Computed properties of Sn3Ge2C9 (R3m)

This crystal was derived from Sn3Ge2Si9 (R3m; itself made from Si by substitution) by replacing Si by C.

We optimised the atoms and lattice with plane-wave PBE in VASP, keeping the symmetry. For comparison we relaxed it with the machine-learned potential PET-OMat-S.

Computing times, on virtual CPUs of a shared server
Method | k-points | One run
PBE (VASP) | 10×10×10 | 3.1 min on 8 CPUs
r2SCAN (VASP) | 10×10×10 | 11 min on 6 CPUs
PET-OMat-S | n/a | under 1 s on 1 CPU
One run is the wall time to compute the 14-atom cell from scratch, at fixed geometry with those k-points, plus any analysis of its bands, orbitals and charges, which differs between methods.

An atom moved by 1.6 Å as the cell relaxed, so its bonds may not be those that it was built with. The cell's proportions changed by 22% as it relaxed. The density of states is a broadened average over interpolated bands, and can be 20% or more from the value at the Fermi level itself. The formation energy's elemental references include diamond-cubic C.

The crystal is trigonal (R3m). Its primitive cell in fractional coordinates:
a, b, c = 3.022, 3.022, 21.622 Å; α, β, γ = 90°, 94.01°, 120°
C 0.9725 0.9862 0.9587
C 0.3207 0.6604 0.9811
C 0.5352 0.2676 0.8028
C 0.5795 0.7898 0.3693
C 0.1827 0.0913 0.274
C 0.5333 0.7666 0.2999
C 0.7862 0.3931 0.1792
C 0.1366 0.0683 0.2048
C 0.7392 0.3696 0.1088
Ge 0.9388 0.4694 0.4082
Ge 0.3824 0.6912 0.0736
Sn 0.9023 0.9512 0.8535
Sn 0.0232 0.5116 0.5348
Sn 0.4675 0.2337 0.7012

Method | Formation energy (eV/atom) | Volume per atom (Å³) | Bulk modulus (GPa) | Density of states within 0.4 eV of E_F (states/eV per atom)
PBE | 0.997 | 12.18 | n/a | 0.12
PET-OMat-S | 0.986 | 12.14 | 112 | n/a

It has no band gap in PBE, and the states at the Fermi level are mainly C p and Sn p.

At 0 K, PET-OMat-S finds no imaginary vibration in a supercell of 56 atoms. In PBE it is unstable against its elements.